Relaxed structures: MoNi2Si3

In MoNi2Si3, one Mo atom in 4 was replaced by Nb, W or Re. All runs used one cell of 24 atoms, in which the atoms and the lattice relaxed.

MoNi2Si3 (R3m), relaxed in r2SCAN+SOC:
{"group": "R3m", "cell": {"a": 3.744, "c": 20.196}, "sites": [["Mo", "3a", 0, 0, 0.6213], ["Ni", "3a", 0, 0, 0.0091], ["Ni", "3a", 0, 0, 0.4933], ["Si", "3a", 0, 0, 0.1211], ["Si", "3a", 0, 0, 0.3764], ["Si", "3a", 0, 0, 0.8787]]}

Nb substituting for Mo in MoNi2Si3 (R3m), 1 in 4, relaxed in r2SCAN:
{"group": "R3m", "cell": {"a": 7.52, "c": 20.174}, "sites": [["Mo", "9b", 0.0048, 0.5024, 0.8786], ["Nb", "3a", 0, 0, 0.8772], ["Ni", "3a", 0, 0, 0.0044], ["Ni", "3a", 0, 0, 0.4928], ["Ni", "9b", 0.0001, 0.5, 0.49], ["Ni", "9b", 0.001, 0.5005, 0.0071], ["Si", "3a", 0, 0, 0.1229], ["Si", "3a", 0, 0, 0.3799], ["Si", "3a", 0, 0, 0.6212], ["Si", "9b", 0.0024, 0.5012, 0.1237], ["Si", "9b", 0.1667, 0.3334, 0.7112], ["Si", "9b", 0.1707, 0.3415, 0.9567]]}

Nb substituting for Mo in MoNi2Si3 (R3m), 1 in 4, relaxed in PBEsol:
{"group": "R3m", "cell": {"a": 7.512, "c": 20.076}, "sites": [["Mo", "9b", 0.1678, 0.3356, 0.4548], ["Nb", "3a", 0, 0, 0.1225], ["Ni", "3a", 0, 0, 0.5079], ["Ni", "3a", 0, 0, 0.9951], ["Ni", "9b", 0.0002, 0.5001, 0.5091], ["Ni", "9b", 0.167, 0.334, 0.3266], ["Si", "3a", 0, 0, 0.379], ["Si", "3a", 0, 0, 0.6211], ["Si", "3a", 0, 0, 0.876], ["Si", "9b", 0.0073, 0.5036, 0.3776], ["Si", "9b", 0.1667, 0.3334, 0.9556], ["Si", "9b", 0.1677, 0.3353, 0.2091]]}

Nb substituting for Mo in MoNi2Si3 (R3m), 1 in 4, relaxed in r2SCAN+SOC:
{"group": "R3m", "cell": {"a": 7.519, "c": 20.174}, "sites": [["Mo", "9b", 0.1692, 0.3383, 0.4548], ["Nb", "3a", 0, 0, 0.1228], ["Ni", "3a", 0, 0, 0.5071], ["Ni", "3a", 0, 0, 0.9956], ["Ni", "9b", 0.1667, 0.3334, 0.8433], ["Ni", "9b", 0.1672, 0.3344, 0.3262], ["Si", "3a", 0, 0, 0.3788], ["Si", "3a", 0, 0, 0.62], ["Si", "3a", 0, 0, 0.8771], ["Si", "9b", 0.0081, 0.5041, 0.3766], ["Si", "9b", 0.1667, 0.3333, 0.9555], ["Si", "9b", 0.1679, 0.3358, 0.2097]]}

W substituting for Mo in MoNi2Si3 (R3m), 1 in 4, relaxed in r2SCAN:
{"group": "R3m", "cell": {"a": 7.494, "c": 20.15}, "sites": [["Mo", "9b", 0.032, 0.516, 0.122], ["Ni", "3a", 0, 0, 0.5271], ["Ni", "3a", 0, 0, 0.9927], ["Ni", "9b", 0.0014, 0.5007, 0.504], ["Ni", "9b", 0.0042, 0.5021, 0.9938], ["Si", "3a", 0, 0, 0.3746], ["Si", "3a", 0, 0, 0.6335], ["Si", "3a", 0, 0, 0.873], ["Si", "9b", 0.0008, 0.5004, 0.3786], ["Si", "9b", 0.0012, 0.5006, 0.6186], ["Si", "9b", 0.0049, 0.5024, 0.8763], ["W", "3a", 0, 0, 0.1193]]}

W substituting for Mo in MoNi2Si3 (R3m), 1 in 4, relaxed in PBEsol:
{"group": "R3m", "cell": {"a": 7.477, "c": 20.114}, "sites": [["Mo", "9b", 0.0258, 0.5129, 0.1217], ["Ni", "3a", 0, 0, 0.5236], ["Ni", "3a", 0, 0, 0.9934], ["Ni", "9b", 0.0012, 0.5006, 0.5047], ["Ni", "9b", 0.0033, 0.5017, 0.9937], ["Si", "3a", 0, 0, 0.3755], ["Si", "3a", 0, 0, 0.6309], ["Si", "3a", 0, 0, 0.8729], ["Si", "9b", 0.0014, 0.5007, 0.6193], ["Si", "9b", 0.0021, 0.5011, 0.3794], ["Si", "9b", 0.0043, 0.5021, 0.876], ["W", "3a", 0, 0, 0.1196]]}

W substituting for Mo in MoNi2Si3 (R3m), 1 in 4, relaxed in r2SCAN+SOC:
{"group": "R3m", "cell": {"a": 7.495, "c": 20.146}, "sites": [["Mo", "9b", 0.0322, 0.5161, 0.122], ["Ni", "3a", 0, 0, 0.5271], ["Ni", "3a", 0, 0, 0.9927], ["Ni", "9b", 0.0014, 0.5007, 0.504], ["Ni", "9b", 0.0043, 0.5021, 0.9938], ["Si", "3a", 0, 0, 0.3746], ["Si", "3a", 0, 0, 0.6335], ["Si", "3a", 0, 0, 0.873], ["Si", "9b", 0.0008, 0.5004, 0.3786], ["Si", "9b", 0.0012, 0.5006, 0.6186], ["Si", "9b", 0.005, 0.5025, 0.8763], ["W", "3a", 0, 0, 0.1192]]}

Re substituting for Mo in MoNi2Si3 (R3m), 1 in 4, relaxed in r2SCAN:
{"group": "R3m", "cell": {"a": 7.472, "c": 20.208}, "sites": [["Mo", "9b", 0.0043, 0.5021, 0.8788], ["Ni", "3a", 0, 0, 0.0086], ["Ni", "3a", 0, 0, 0.4935], ["Ni", "9b", 0.0002, 0.5001, 0.0063], ["Ni", "9b", 0.0005, 0.5003, 0.4901], ["Re", "3a", 0, 0, 0.8805], ["Si", "3a", 0, 0, 0.1236], ["Si", "3a", 0, 0, 0.3802], ["Si", "3a", 0, 0, 0.6206], ["Si", "9b", 0.0004, 0.5002, 0.3787], ["Si", "9b", 0.0073, 0.5037, 0.62], ["Si", "9b", 0.1668, 0.3336, 0.457]]}

Re substituting for Mo in MoNi2Si3 (R3m), 1 in 4, relaxed in PBEsol:
{"group": "R3m", "cell": {"a": 7.466, "c": 20.115}, "sites": [["Mo", "9b", 0.169, 0.3379, 0.4544], ["Ni", "3a", 0, 0, 0.5061], ["Ni", "3a", 0, 0, 0.9918], ["Ni", "9b", 0.1668, 0.3336, 0.3272], ["Ni", "9b", 0.167, 0.334, 0.8431], ["Re", "3a", 0, 0, 0.1196], ["Si", "3a", 0, 0, 0.38], ["Si", "3a", 0, 0, 0.6202], ["Si", "3a", 0, 0, 0.8758], ["Si", "9b", 0.1667, 0.3334, 0.2089], ["Si", "9b", 0.1669, 0.3337, 0.9551], ["Si", "9b", 0.17, 0.3399, 0.7135]]}

Re substituting for Mo in MoNi2Si3 (R3m), 1 in 4, relaxed in r2SCAN+SOC:
{"group": "R3m", "cell": {"a": 7.474, "c": 20.203}, "sites": [["Mo", "9b", 0.0043, 0.5021, 0.8789], ["Ni", "3a", 0, 0, 0.0085], ["Ni", "3a", 0, 0, 0.4936], ["Ni", "9b", 0.0002, 0.5001, 0.0063], ["Ni", "9b", 0.0006, 0.5003, 0.4901], ["Re", "3a", 0, 0, 0.8806], ["Si", "3a", 0, 0, 0.1237], ["Si", "3a", 0, 0, 0.3802], ["Si", "3a", 0, 0, 0.6207], ["Si", "9b", 0.0004, 0.5002, 0.3786], ["Si", "9b", 0.0069, 0.5034, 0.6201], ["Si", "9b", 0.1668, 0.3336, 0.457]]}
